Relaxed structures from a DFT study of Rh on W's site in WSe2 (P63/mmc)

They can include metastable forms and reference structures, such as a clean host or a free molecule. Learned potentials proposed many of the starting structures, and made any amorphous part.

A periodic cell (RhSe76W37, charge -1), relaxed in r2SCAN+rVV10:
114
Lattice="-11.5501 -8.5737 0 -13.2001 5.7158 0 -6.6001 0 -13.1509" pbc="T T T"
Se -29.487 -2.051 -11.694
Se -8.312 0.963 -11.555
Se -16.433 3.727 -11.558
Se -24.729 -4.775 -11.52
Se -14.943 -4.768 -11.468
Se -21.463 -4.707 -11.497
Se -26.351 -1.925 -11.521
Se -23.102 -1.885 -11.506
Se -19.813 -1.907 -11.478
Se -16.533 -1.92 -11.481
Se -13.225 -1.922 -11.505
Se -9.93 -1.911 -11.539
Se -18.163 0.938 -11.515
Se -14.842 0.927 -11.516
Se -11.565 0.946 -11.538
Se -24.784 0.962 -11.512
Se -21.473 0.968 -11.521
Se -19.805 3.804 -11.535
Se -18.21 -4.916 -11.256
Rh -17.968 -7.22 -10.068
W -14.84 -6.74 -9.878
W -26.384 -3.846 -9.866
W -11.557 -0.955 -9.857
W -8.298 -0.927 -9.894
W -23.123 1.923 -9.855
W -19.812 1.91 -9.867
W -16.494 1.875 -9.857
W -13.193 1.89 -9.852
W -9.988 1.984 -9.857
W -18.052 4.722 -9.917
W -23.116 -3.792 -9.836
W -19.889 -3.758 -9.75
W -16.577 -3.769 -9.76
W -13.237 -3.825 -9.841
W -14.86 -0.955 -9.841
W -24.75 -0.938 -9.847
W -21.465 -0.91 -9.84
W -18.165 -0.936 -9.82
Se -8.173 1.082 -8.338
Se -19.796 3.85 -8.252
Se -16.444 -7.689 -8.241
Se -14.908 -4.809 -8.192
Se -11.572 -4.75 -8.183
Se -26.386 -1.932 -8.204
Se -23.113 -1.877 -8.176
Se -13.209 -1.916 -8.188
Se -9.895 -1.876 -8.194
Se -14.843 0.947 -8.183
Se -11.553 0.942 -8.175
Se -21.467 0.994 -8.187
Se -18.169 0.981 -8.182
Se -16.476 3.773 -8.198
Se -13.207 3.799 -8.183
Se -21.515 -4.743 -8.138
Se -16.507 -1.854 -8.144
Se -19.842 -1.831 -8.139
Se -18.212 -4.559 -8.007
Se -18.145 -6.665 -4.951
Se -8.247 -0.949 -4.951
Se -14.846 -6.667 -4.944
Se -11.547 -6.668 -4.942
Se -23.098 -3.808 -4.945
Se -19.8 -3.809 -4.95
Se -16.495 -3.81 -4.949
Se -13.199 -3.811 -4.944
Se -9.9 -3.809 -4.945
Se -21.45 -0.951 -4.945
Se -18.146 -0.952 -4.948
Se -14.845 -0.954 -4.943
Se -11.548 -0.954 -4.945
Se -4.947 -0.951 -4.948
Se -19.799 1.908 -4.948
Se -16.497 1.906 -4.946
Se -13.197 1.905 -4.947
Se -9.894 1.903 -4.95
Se -14.848 4.766 -4.945
W -13.196 -7.62 -3.278
W -21.446 -4.764 -3.284
W -18.147 -4.759 -3.287
W -14.847 -4.76 -3.278
W -11.548 -4.762 -3.279
W -8.249 -4.76 -3.283
W -23.097 -1.904 -3.278
W -19.797 -1.904 -3.285
W -16.496 -1.906 -3.282
W -13.196 -1.907 -3.278
W -9.896 -1.904 -3.282
W -6.598 -1.903 -3.285
W -18.149 0.954 -3.283
W -14.846 0.953 -3.282
W -11.546 0.952 -3.283
W -8.245 0.953 -3.285
W -4.948 0.954 -3.283
W -16.498 3.812 -3.283
W -13.199 3.81 -3.283
Se -14.849 -6.667 -1.618
Se -11.546 -6.667 -1.612
Se -23.097 -3.817 -1.621
Se -19.797 -3.81 -1.621
Se -16.499 -3.809 -1.616
Se -13.194 -3.811 -1.611
Se -9.9 -3.809 -1.614
Se -6.6 -3.808 -1.619
Se -18.147 -0.951 -1.62
Se -14.847 -0.953 -1.617
Se -11.545 -0.952 -1.617
Se -8.246 -0.952 -1.619
Se -4.949 -0.952 -1.62
Se -21.443 -0.948 -1.62
Se -16.498 1.906 -1.62
Se -13.196 1.905 -1.618
Se -9.895 1.903 -1.622
Se -6.597 1.909 -1.621
Se -14.848 4.763 -1.617

A periodic cell (RhSe76W37, charge -3), relaxed in r2SCAN+rVV10:
114
Lattice="-11.5501 -8.5737 0 -13.2001 5.7158 0 -6.6001 0 -13.1509" pbc="T T T"
Se -16.313 -7.667 -11.625
Se -9.961 -1.95 -11.566
Se -26.329 -1.931 -11.572
Se -11.614 0.929 -11.573
Se -8.43 0.912 -11.621
Se -16.443 3.763 -11.567
Se -24.725 -4.772 -11.519
Se -21.428 -4.723 -11.498
Se -14.873 -4.732 -11.493
Se -23.078 -1.895 -11.514
Se -19.78 -1.932 -11.49
Se -16.526 -1.936 -11.496
Se -13.227 -1.912 -11.518
Se -24.764 0.941 -11.521
Se -18.152 0.942 -11.517
Se -14.86 0.934 -11.525
Se -21.449 0.954 -11.53
Se -19.801 3.82 -11.543
Se -18.151 -4.983 -11.236
Rh -18.146 -7.376 -10.085
W -14.688 -6.646 -9.884
W -26.387 -3.82 -9.874
W -24.746 -0.973 -9.857
W -11.565 -0.957 -9.873
W -8.357 -0.962 -9.922
W -21.43 -0.929 -9.85
W -23.112 1.901 -9.868
W -19.805 1.919 -9.878
W -16.492 1.903 -9.865
W -13.202 1.878 -9.863
W -10.058 1.941 -9.884
W -18.044 4.753 -9.922
W -23.089 -3.798 -9.848
W -19.843 -3.773 -9.765
W -16.464 -3.768 -9.764
W -13.203 -3.809 -9.849
W -18.149 -0.948 -9.829
W -14.875 -0.949 -9.849
Se -16.468 -7.564 -8.333
Se -8.275 1.018 -8.34
Se -19.802 3.869 -8.27
Se -21.482 -4.768 -8.17
Se -14.821 -4.775 -8.176
Se -11.545 -4.768 -8.194
Se -26.361 -1.937 -8.171
Se -23.087 -1.889 -8.189
Se -13.205 -1.901 -8.196
Se -9.916 -1.907 -8.204
Se -11.584 0.926 -8.173
Se -21.445 0.984 -8.201
Se -18.162 0.986 -8.199
Se -14.857 0.956 -8.193
Se -16.487 3.811 -8.202
Se -13.2 3.802 -8.204
Se -19.808 -1.858 -8.148
Se -16.498 -1.862 -8.141
Se -18.153 -4.628 -8.033
Se -18.149 -6.666 -4.963
Se -14.848 -6.666 -4.952
Se -23.101 -3.806 -4.95
Se -19.799 -3.81 -4.963
Se -16.497 -3.811 -4.961
Se -18.148 -0.953 -4.956
Se -8.251 -0.951 -4.957
Se -4.95 -0.948 -4.96
Se -19.801 1.907 -4.956
Se -16.498 1.907 -4.953
Se -13.198 1.907 -4.95
Se -9.898 1.906 -4.955
Se -14.848 4.767 -4.951
Se -11.549 -6.667 -4.946
Se -13.196 -3.809 -4.949
Se -9.902 -3.81 -4.949
Se -21.453 -0.951 -4.948
Se -14.844 -0.954 -4.947
Se -11.549 -0.955 -4.949
W -13.199 -7.62 -3.281
W -21.447 -4.76 -3.287
W -18.149 -4.76 -3.296
W -14.848 -4.758 -3.284
W -11.549 -4.763 -3.279
W -8.25 -4.759 -3.286
W -23.101 -1.903 -3.278
W -19.798 -1.907 -3.29
W -16.499 -1.908 -3.288
W -13.195 -1.908 -3.279
W -9.899 -1.906 -3.283
W -6.599 -1.903 -3.291
W -18.15 0.955 -3.289
W -14.847 0.954 -3.285
W -11.549 0.952 -3.286
W -8.247 0.954 -3.291
W -4.952 0.956 -3.291
W -16.5 3.814 -3.289
W -13.2 3.812 -3.283
Se -14.854 -6.665 -1.621
Se -11.55 -6.668 -1.607
Se -23.098 -3.812 -1.616
Se -19.796 -3.81 -1.623
Se -16.502 -3.81 -1.62
Se -13.196 -3.813 -1.608
Se -9.901 -3.811 -1.611
Se -6.598 -3.807 -1.62
Se -18.148 -0.952 -1.624
Se -14.85 -0.954 -1.619
Se -11.547 -0.952 -1.614
Se -8.246 -0.951 -1.622
Se -21.444 -0.949 -1.621
Se -4.951 -0.95 -1.625
Se -16.501 1.907 -1.624
Se -13.198 1.906 -1.618
Se -9.897 1.906 -1.624
Se -6.6 1.91 -1.625
Se -14.851 4.763 -1.617

A periodic cell (RhSe76W37, charge -2, atomic moments summing to 0.9 μB), relaxed in r2SCAN+rVV10:
114
Lattice="-11.5501 -8.5737 0 -13.2001 5.7158 0 -6.6001 0 -13.1509" pbc="T T T"
Se -16.314 -7.693 -11.642
Se -26.336 -1.926 -11.553
Se -9.954 -1.938 -11.558
Se -11.598 0.938 -11.559
Se -8.402 0.92 -11.609
Se -16.44 3.755 -11.565
Se -24.723 -4.769 -11.521
Se -21.431 -4.718 -11.497
Se -14.892 -4.742 -11.485
Se -23.084 -1.889 -11.511
Se -19.793 -1.915 -11.485
Se -16.523 -1.924 -11.49
Se -13.226 -1.912 -11.516
Se -18.154 0.943 -11.518
Se -14.85 0.937 -11.523
Se -24.772 0.95 -11.518
Se -21.457 0.961 -11.528
Se -19.803 3.816 -11.541
Se -18.164 -4.957 -11.24
Rh -18.116 -7.341 -10.075
W -14.736 -6.669 -9.878
W -26.385 -3.827 -9.872
W -24.744 -0.956 -9.853
W -11.566 -0.956 -9.868
W -8.342 -0.951 -9.915
W -23.116 1.907 -9.865
W -19.806 1.918 -9.875
W -16.493 1.898 -9.863
W -13.201 1.89 -9.86
W -10.028 1.948 -9.876
W -18.048 4.748 -9.92
W -23.094 -3.795 -9.846
W -19.842 -3.769 -9.762
W -16.504 -3.767 -9.765
W -13.212 -3.808 -9.846
W -21.445 -0.918 -9.847
W -18.154 -0.936 -9.827
W -14.865 -0.943 -9.848
Se -16.459 -7.606 -8.298
Se -8.256 1.021 -8.327
Se -19.801 3.865 -8.267
Se -21.482 -4.759 -8.164
Se -14.848 -4.783 -8.18
Se -11.554 -4.76 -8.191
Se -26.366 -1.934 -8.183
Se -23.093 -1.884 -8.185
Se -13.205 -1.902 -8.191
Se -9.911 -1.897 -8.203
Se -11.575 0.935 -8.177
Se -21.451 0.992 -8.197
Se -18.162 0.989 -8.194
Se -14.849 0.959 -8.189
Se -16.483 3.802 -8.203
Se -13.197 3.805 -8.197
Se -16.498 -1.854 -8.146
Se -19.818 -1.843 -8.149
Se -18.166 -4.594 -8.024
Se -18.148 -6.665 -4.957
Se -19.8 -3.809 -4.957
Se -16.496 -3.809 -4.955
Se -18.148 -0.952 -4.952
Se -8.251 -0.95 -4.955
Se -4.949 -0.948 -4.956
Se -19.801 1.909 -4.952
Se -16.498 1.906 -4.951
Se -9.897 1.905 -4.953
Se -14.847 -6.666 -4.949
Se -11.549 -6.667 -4.943
Se -23.1 -3.806 -4.948
Se -13.198 -3.809 -4.946
Se -9.902 -3.809 -4.946
Se -21.452 -0.95 -4.948
Se -14.845 -0.953 -4.946
Se -11.55 -0.954 -4.946
Se -13.199 1.907 -4.949
Se -14.849 4.767 -4.948
W -13.198 -7.619 -3.28
W -21.447 -4.761 -3.287
W -18.147 -4.757 -3.293
W -14.848 -4.758 -3.282
W -11.549 -4.761 -3.28
W -8.249 -4.759 -3.286
W -23.098 -1.903 -3.28
W -19.798 -1.904 -3.289
W -16.497 -1.906 -3.287
W -13.196 -1.907 -3.279
W -9.897 -1.903 -3.283
W -6.599 -1.901 -3.29
W -18.15 0.956 -3.288
W -14.847 0.955 -3.285
W -11.548 0.954 -3.285
W -8.246 0.954 -3.29
W -4.95 0.956 -3.289
W -16.5 3.814 -3.288
W -13.199 3.812 -3.285
Se -14.854 -6.666 -1.622
Se -11.549 -6.667 -1.612
Se -23.098 -3.813 -1.621
Se -19.797 -3.809 -1.625
Se -16.501 -3.809 -1.62
Se -13.196 -3.811 -1.611
Se -9.901 -3.809 -1.615
Se -6.6 -3.806 -1.623
Se -18.148 -0.951 -1.625
Se -14.85 -0.952 -1.62
Se -11.547 -0.952 -1.617
Se -8.247 -0.951 -1.622
Se -4.951 -0.95 -1.625
Se -21.444 -0.948 -1.622
Se -16.501 1.907 -1.625
Se -13.198 1.906 -1.62
Se -9.896 1.905 -1.625
Se -6.599 1.91 -1.626
Se -14.851 4.762 -1.621

A periodic cell (RhSe76W37, atomic moments summing to 0.9 μB), relaxed in r2SCAN+rVV10:
114
Lattice="-11.5501 -8.5737 0 -13.2001 5.7158 0 -6.6001 0 -13.1509" pbc="T T T"
Se -18.152 -4.643 -11.567
Se -9.897 -1.915 -11.551
Se -11.542 0.926 -11.553
Se -19.797 3.739 -11.554
Se -16.487 3.799 -11.557
Se -24.745 -4.778 -11.519
Se -21.436 -4.775 -11.52
Se -14.864 -4.786 -11.517
Se -26.396 -1.932 -11.547
Se -23.108 -1.92 -11.529
Se -19.803 -1.875 -11.536
Se -16.485 -1.879 -11.534
Se -13.188 -1.921 -11.522
Se -24.755 0.938 -11.525
Se -21.466 0.935 -11.526
Se -18.137 0.946 -11.528
Se -14.838 0.95 -11.525
Se -16.57 -7.634 -11.434
Se -8.14 0.97 -11.41
W -14.81 -6.709 -9.864
Rh -18.093 -6.407 -9.864
W -26.408 -3.82 -9.864
W -23.092 -3.82 -9.864
W -19.807 -3.759 -9.864
W -16.505 -3.768 -9.864
W -13.205 -3.829 -9.864
W -8.218 -1.086 -9.863
W -24.762 -0.973 -9.864
W -21.462 -0.964 -9.864
W -14.835 -0.955 -9.863
W -11.53 -0.958 -9.863
W -18.143 -0.948 -9.864
W -23.113 1.907 -9.863
W -19.802 1.877 -9.864
W -16.486 1.915 -9.864
W -13.178 1.88 -9.863
W -9.951 1.881 -9.863
W -18.166 4.616 -9.864
Se -16.57 -7.635 -8.294
Se -8.14 0.971 -8.319
Se -21.436 -4.774 -8.207
Se -14.864 -4.786 -8.211
Se -11.554 -4.778 -8.202
Se -18.152 -4.643 -8.16
Se -26.396 -1.932 -8.181
Se -23.108 -1.92 -8.198
Se -19.803 -1.876 -8.192
Se -16.485 -1.879 -8.193
Se -13.188 -1.921 -8.205
Se -9.897 -1.915 -8.176
Se -21.466 0.935 -8.202
Se -18.137 0.946 -8.2
Se -11.543 0.926 -8.174
Se -14.838 0.95 -8.202
Se -19.796 3.738 -8.173
Se -16.487 3.8 -8.171
Se -13.195 3.796 -8.208
Se -18.149 -6.668 -4.952
Se -14.851 -6.67 -4.954
Se -11.549 -6.668 -4.952
Se -16.499 -3.81 -4.951
Se -13.201 -3.811 -4.952
Se -9.899 -3.811 -4.952
Se -14.851 -0.952 -4.951
Se -11.55 -0.953 -4.953
Se -4.949 -0.951 -4.952
Se -8.249 -0.95 -4.955
Se -19.801 1.903 -4.951
Se -16.501 1.906 -4.95
Se -9.897 1.906 -4.954
Se -23.101 -3.811 -4.95
Se -19.801 -3.809 -4.95
Se -21.45 -0.953 -4.95
Se -18.15 -0.952 -4.949
Se -13.201 1.907 -4.95
Se -14.849 4.763 -4.95
W -13.199 -7.62 -3.289
W -21.45 -4.763 -3.287
W -18.15 -4.763 -3.288
W -14.85 -4.765 -3.288
W -11.549 -4.763 -3.289
W -8.25 -4.764 -3.286
W -23.101 -1.904 -3.288
W -19.801 -1.905 -3.285
W -16.499 -1.905 -3.287
W -13.2 -1.905 -3.289
W -9.899 -1.905 -3.291
W -6.6 -1.905 -3.29
W -18.15 0.953 -3.286
W -14.85 0.953 -3.288
W -11.549 0.953 -3.29
W -8.248 0.954 -3.289
W -4.949 0.953 -3.287
W -16.499 3.811 -3.287
W -13.2 3.811 -3.285
Se -14.847 -6.67 -1.623
Se -11.55 -6.667 -1.625
Se -23.1 -3.808 -1.622
Se -19.8 -3.811 -1.624
Se -16.499 -3.812 -1.624
Se -13.2 -3.81 -1.626
Se -9.9 -3.809 -1.626
Se -6.601 -3.81 -1.624
Se -21.452 -0.954 -1.62
Se -18.15 -0.952 -1.623
Se -14.85 -0.952 -1.625
Se -11.549 -0.952 -1.627
Se -8.249 -0.952 -1.627
Se -4.951 -0.953 -1.626
Se -16.5 1.906 -1.623
Se -13.199 1.903 -1.624
Se -9.9 1.905 -1.626
Se -6.6 1.906 -1.624
Se -14.85 4.767 -1.622

A periodic cell (RhSe76W37, charge +2, atomic moments summing to 0.9 μB), relaxed in r2SCAN+rVV10:
114
Lattice="-11.5501 -8.5737 0 -13.2001 5.7158 0 -6.6001 0 -13.1509" pbc="T T T"
Se -9.927 -1.9 -11.553
Se -16.488 3.82 -11.555
Se -16.56 -7.615 -11.456
Se -21.444 -4.751 -11.521
Se -14.872 -4.753 -11.522
Se -24.751 -4.746 -11.524
Se -18.158 -4.66 -11.532
Se -26.411 -1.9 -11.539
Se -23.118 -1.893 -11.53
Se -19.814 -1.851 -11.536
Se -16.5 -1.853 -11.538
Se -13.206 -1.891 -11.526
Se -24.766 0.965 -11.526
Se -21.472 0.962 -11.53
Se -18.15 0.972 -11.531
Se -14.848 0.976 -11.526
Se -11.553 0.96 -11.541
Se -8.203 0.962 -11.455
Se -19.809 3.787 -11.538
W -14.84 -6.671 -9.862
Rh -18.155 -6.472 -9.862
W -26.415 -3.796 -9.863
W -23.099 -3.792 -9.863
W -13.217 -3.798 -9.863
W -19.801 -3.74 -9.862
W -16.514 -3.741 -9.862
W -8.272 -1.035 -9.864
W -24.769 -0.941 -9.863
W -21.474 -0.935 -9.863
W -18.154 -0.921 -9.863
W -14.85 -0.93 -9.863
W -11.55 -0.937 -9.863
W -23.117 1.925 -9.863
W -19.811 1.903 -9.863
W -16.503 1.934 -9.863
W -13.192 1.921 -9.863
W -9.927 1.905 -9.863
W -18.144 4.68 -9.863
Se -16.559 -7.615 -8.268
Se -8.203 0.961 -8.271
Se -21.444 -4.751 -8.204
Se -14.872 -4.753 -8.203
Se -11.566 -4.751 -8.2
Se -18.158 -4.66 -8.193
Se -26.411 -1.9 -8.186
Se -23.118 -1.892 -8.195
Se -19.815 -1.851 -8.19
Se -16.5 -1.853 -8.187
Se -13.205 -1.891 -8.199
Se -9.927 -1.9 -8.174
Se -21.472 0.963 -8.197
Se -18.15 0.972 -8.195
Se -14.848 0.976 -8.2
Se -11.553 0.96 -8.185
Se -19.809 3.787 -8.188
Se -16.488 3.82 -8.171
Se -13.201 3.827 -8.202
Se -14.852 -6.67 -4.951
Se -11.55 -6.668 -4.952
Se -23.099 -3.812 -4.951
Se -13.201 -3.811 -4.95
Se -9.899 -3.811 -4.95
Se -14.85 -0.952 -4.95
Se -11.55 -0.952 -4.951
Se -8.249 -0.951 -4.951
Se -13.2 1.906 -4.951
Se -9.897 1.904 -4.952
Se -18.149 -6.668 -4.948
Se -19.798 -3.809 -4.949
Se -16.5 -3.81 -4.949
Se -21.449 -0.952 -4.95
Se -18.15 -0.952 -4.948
Se -4.95 -0.951 -4.949
Se -19.801 1.904 -4.949
Se -16.5 1.905 -4.95
Se -14.849 4.763 -4.95
W -13.199 -7.621 -3.289
W -21.449 -4.764 -3.288
W -18.149 -4.763 -3.286
W -14.849 -4.765 -3.287
W -11.55 -4.763 -3.289
W -8.25 -4.764 -3.286
W -23.1 -1.905 -3.289
W -19.8 -1.904 -3.286
W -16.499 -1.904 -3.286
W -13.2 -1.905 -3.289
W -9.9 -1.904 -3.289
W -6.6 -1.905 -3.288
W -18.15 0.953 -3.287
W -14.849 0.953 -3.288
W -11.549 0.954 -3.289
W -8.249 0.954 -3.286
W -4.949 0.953 -3.285
W -16.499 3.811 -3.287
W -13.199 3.811 -3.288
Se -14.847 -6.67 -1.623
Se -11.55 -6.668 -1.628
Se -23.099 -3.809 -1.626
Se -19.8 -3.811 -1.625
Se -16.498 -3.811 -1.625
Se -13.199 -3.81 -1.626
Se -9.901 -3.809 -1.626
Se -6.601 -3.811 -1.625
Se -21.452 -0.955 -1.623
Se -18.15 -0.952 -1.624
Se -14.849 -0.952 -1.625
Se -11.55 -0.952 -1.627
Se -8.25 -0.953 -1.625
Se -4.95 -0.953 -1.625
Se -16.499 1.905 -1.625
Se -13.199 1.905 -1.626
Se -9.9 1.905 -1.626
Se -6.599 1.906 -1.623
Se -14.849 4.765 -1.625

A periodic cell (RhSe76W37, charge -1), relaxed in r2SCAN+rVV10:
114
Lattice="-11.5501 -8.5737 0 -13.2001 5.7158 0 -6.6001 0 -13.1509" pbc="T T T"
Se -16.369 -7.715 -11.623
Se -18.16 -4.575 -11.638
Se -26.334 -1.926 -11.557
Se -16.48 -1.827 -11.561
Se -24.727 -4.776 -11.52
Se -21.434 -4.808 -11.484
Se -14.846 -4.756 -11.545
Se -23.08 -1.922 -11.52
Se -19.805 -1.857 -11.538
Se -13.192 -1.899 -11.522
Se -9.897 -1.891 -11.488
Se -11.527 0.947 -11.48
Se -24.747 0.952 -11.529
Se -21.462 0.959 -11.514
Se -18.164 0.983 -11.52
Se -14.841 0.964 -11.525
Se -19.838 3.829 -11.49
Se -16.471 3.793 -11.547
Se -8.071 1.043 -11.216
Rh -17.618 -6.336 -10.079
W -14.797 -6.73 -9.914
W -26.381 -3.814 -9.869
W -13.204 -3.815 -9.876
W -19.837 -3.741 -9.867
W -16.526 -3.718 -9.915
W -24.733 -0.96 -9.866
W -21.447 -0.947 -9.853
W -18.139 -0.929 -9.869
W -14.846 -0.938 -9.863
W -16.492 1.917 -9.861
W -18.124 4.676 -9.869
W -23.089 -3.822 -9.845
W -11.564 -0.965 -9.826
W -8.286 -0.989 -9.755
W -23.12 1.898 -9.849
W -19.818 1.914 -9.844
W -13.208 1.901 -9.848
W -9.925 1.879 -9.753
Se -16.518 -7.642 -8.304
Se -14.885 -4.781 -8.26
Se -18.165 -4.742 -8.289
Se -11.572 -4.777 -8.199
Se -21.432 -4.749 -8.17
Se -26.387 -1.91 -8.204
Se -23.095 -1.91 -8.191
Se -19.788 -1.867 -8.189
Se -16.496 -1.882 -8.199
Se -13.225 -1.928 -8.19
Se -21.465 0.95 -8.183
Se -18.15 0.966 -8.197
Se -14.858 0.955 -8.19
Se -19.783 3.804 -8.166
Se -16.471 3.808 -8.187
Se -13.197 3.809 -8.189
Se -9.949 -1.952 -8.144
Se -11.608 0.934 -8.15
Se -8.417 0.843 -8.003
Se -18.151 -6.671 -4.953
Se -14.852 -6.671 -4.952
Se -19.799 -3.812 -4.951
Se -16.502 -3.813 -4.954
Se -8.249 -0.955 -4.95
Se -9.903 1.907 -4.953
Se -11.55 -6.668 -4.945
Se -23.103 -3.81 -4.945
Se -13.201 -3.813 -4.95
Se -9.901 -3.812 -4.945
Se -21.452 -0.953 -4.946
Se -18.15 -0.952 -4.949
Se -14.851 -0.952 -4.949
Se -11.55 -0.952 -4.95
Se -4.951 -0.951 -4.947
Se -19.801 1.907 -4.946
Se -16.502 1.908 -4.946
Se -13.203 1.908 -4.946
Se -14.852 4.765 -4.945
W -13.201 -7.619 -3.282
W -21.452 -4.764 -3.284
W -18.15 -4.765 -3.287
W -14.852 -4.766 -3.287
W -11.551 -4.763 -3.281
W -8.25 -4.764 -3.283
W -23.101 -1.905 -3.279
W -19.799 -1.907 -3.285
W -16.5 -1.908 -3.287
W -13.202 -1.906 -3.287
W -9.899 -1.904 -3.285
W -6.6 -1.905 -3.28
W -18.15 0.953 -3.283
W -14.852 0.953 -3.283
W -11.551 0.954 -3.285
W -8.253 0.952 -3.289
W -4.95 0.953 -3.284
W -16.501 3.813 -3.28
W -13.204 3.812 -3.282
Se -14.849 -6.669 -1.617
Se -11.551 -6.667 -1.613
Se -23.102 -3.814 -1.619
Se -19.8 -3.812 -1.623
Se -16.5 -3.813 -1.622
Se -13.206 -3.81 -1.623
Se -9.899 -3.808 -1.62
Se -6.6 -3.811 -1.617
Se -21.447 -0.953 -1.619
Se -18.148 -0.954 -1.622
Se -14.852 -0.954 -1.622
Se -11.551 -0.952 -1.623
Se -8.25 -0.95 -1.62
Se -4.95 -0.95 -1.616
Se -16.501 1.907 -1.618
Se -13.202 1.906 -1.619
Se -9.901 1.904 -1.621
Se -6.602 1.904 -1.622
Se -14.851 4.769 -1.614

A periodic cell (RhSe36W17, charge -1), relaxed in r2SCAN+rVV10:
54
Lattice="9.9001 0 0 4.95 8.5737 0 0 0 13.1509" pbc="T T T"
Se 4.915 0.881 1.47
Se 3.225 3.737 1.639
Se 6.578 3.754 1.633
Se 9.844 3.907 1.57
Se 4.91 6.561 1.584
Se 8.211 6.674 1.584
Se 11.495 6.673 1.597
Se 1.541 0.95 1.744
Se 8.268 0.944 1.739
W 3.421 1.784 3.275
W 6.39 1.811 3.276
Rh 9.845 2.139 3.274
W 4.9 4.692 3.274
W 8.212 4.803 3.274
W 11.481 4.778 3.274
W 6.526 7.463 3.275
W 13.189 7.461 3.274
W 9.842 7.66 3.276
Se 1.54 0.948 4.811
Se 8.263 0.942 4.812
Se 3.224 3.738 4.909
Se 6.579 3.756 4.916
Se 9.843 3.906 4.978
Se 4.908 6.559 4.964
Se 8.211 6.674 4.966
Se 11.496 6.673 4.953
Se 4.909 0.88 5.08
Se 3.297 1.898 8.186
Se 6.602 1.899 8.186
Se 9.899 1.903 8.185
Se 4.949 4.754 8.185
Se 8.247 4.758 8.189
Se 11.551 4.758 8.188
Se 6.596 7.619 8.186
Se 9.899 7.617 8.19
Se 13.202 7.62 8.184
W 11.556 6.67 9.85
W 1.65 0.954 9.85
W 4.952 0.953 9.851
W 8.257 0.953 9.851
W 3.305 3.806 9.851
W 6.601 3.808 9.851
W 9.903 3.809 9.852
W 4.952 6.665 9.85
W 8.251 6.669 9.85
Se 3.296 1.899 11.516
Se 6.602 1.899 11.516
Se 9.899 1.901 11.518
Se 4.948 4.755 11.516
Se 8.246 4.759 11.511
Se 11.552 4.759 11.512
Se 6.595 7.618 11.514
Se 9.901 7.614 11.51
Se 13.201 7.617 11.514

A periodic cell (RhSe76W37, charge +1), relaxed in r2SCAN+rVV10:
114
Lattice="-11.5501 -8.5737 0 -13.2001 5.7158 0 -6.6001 0 -13.1509" pbc="T T T"
Se -18.147 -4.624 -11.561
Se -9.903 -1.917 -11.553
Se -19.801 3.728 -11.558
Se -16.497 3.807 -11.553
Se -24.746 -4.767 -11.521
Se -21.429 -4.776 -11.52
Se -14.874 -4.773 -11.516
Se -26.418 -1.921 -11.537
Se -23.117 -1.917 -11.53
Se -19.81 -1.862 -11.532
Se -16.483 -1.856 -11.536
Se -13.189 -1.911 -11.525
Se -24.762 0.944 -11.525
Se -21.472 0.938 -11.527
Se -11.532 0.939 -11.537
Se -18.139 0.953 -11.531
Se -14.835 0.963 -11.526
Se -16.596 -7.632 -11.436
Se -8.148 0.941 -11.424
W -14.851 -6.699 -9.864
Rh -18.142 -6.38 -9.863
W -26.416 -3.815 -9.863
W -23.091 -3.816 -9.863
W -19.786 -3.754 -9.864
W -13.211 -3.819 -9.863
W -16.519 -3.747 -9.863
W -8.219 -1.093 -9.863
W -24.772 -0.966 -9.863
W -21.477 -0.958 -9.863
W -11.531 -0.958 -9.863
W -18.142 -0.934 -9.863
W -14.832 -0.942 -9.863
W -23.117 1.908 -9.863
W -19.805 1.873 -9.863
W -16.491 1.919 -9.863
W -13.179 1.899 -9.863
W -9.904 1.883 -9.863
W -18.186 4.624 -9.863
Se -16.597 -7.632 -8.293
Se -8.148 0.942 -8.303
Se -21.429 -4.775 -8.207
Se -14.873 -4.774 -8.211
Se -11.561 -4.772 -8.201
Se -18.148 -4.625 -8.166
Se -26.418 -1.921 -8.19
Se -23.117 -1.917 -8.197
Se -19.81 -1.863 -8.195
Se -16.483 -1.856 -8.19
Se -13.189 -1.911 -8.201
Se -9.903 -1.917 -8.173
Se -21.471 0.937 -8.199
Se -11.531 0.939 -8.189
Se -18.138 0.953 -8.195
Se -14.835 0.963 -8.2
Se -19.8 3.728 -8.168
Se -16.497 3.807 -8.173
Se -13.196 3.807 -8.206
Se -14.851 -6.672 -4.951
Se -11.549 -6.669 -4.952
Se -13.2 -3.813 -4.951
Se -9.898 -3.813 -4.951
Se -14.85 -0.954 -4.951
Se -11.549 -0.953 -4.952
Se -8.247 -0.951 -4.952
Se -13.199 1.905 -4.951
Se -9.896 1.903 -4.953
Se -18.148 -6.668 -4.948
Se -23.099 -3.813 -4.95
Se -19.798 -3.81 -4.948
Se -16.498 -3.811 -4.947
Se -21.449 -0.954 -4.95
Se -18.149 -0.954 -4.948
Se -4.949 -0.952 -4.95
Se -19.8 1.901 -4.95
Se -16.5 1.904 -4.95
Se -14.849 4.761 -4.95
W -13.198 -7.622 -3.289
W -21.448 -4.765 -3.288
W -18.148 -4.764 -3.285
W -14.848 -4.766 -3.286
W -11.548 -4.764 -3.289
W -8.248 -4.766 -3.286
W -23.099 -1.906 -3.289
W -19.799 -1.906 -3.285
W -16.497 -1.906 -3.285
W -13.198 -1.905 -3.289
W -9.897 -1.905 -3.291
W -6.599 -1.907 -3.288
W -18.148 0.952 -3.286
W -14.849 0.951 -3.288
W -11.547 0.952 -3.289
W -8.247 0.954 -3.287
W -4.948 0.952 -3.285
W -16.498 3.81 -3.287
W -13.198 3.809 -3.287
Se -14.846 -6.672 -1.622
Se -11.549 -6.669 -1.627
Se -23.099 -3.811 -1.625
Se -19.8 -3.812 -1.624
Se -16.497 -3.813 -1.623
Se -13.198 -3.81 -1.626
Se -9.899 -3.809 -1.627
Se -6.6 -3.812 -1.624
Se -21.452 -0.956 -1.622
Se -18.149 -0.954 -1.623
Se -14.848 -0.953 -1.624
Se -11.548 -0.954 -1.627
Se -8.248 -0.953 -1.626
Se -4.95 -0.955 -1.625
Se -16.498 1.904 -1.624
Se -13.198 1.901 -1.625
Se -9.899 1.903 -1.625
Se -6.598 1.904 -1.622
Se -14.849 4.764 -1.624
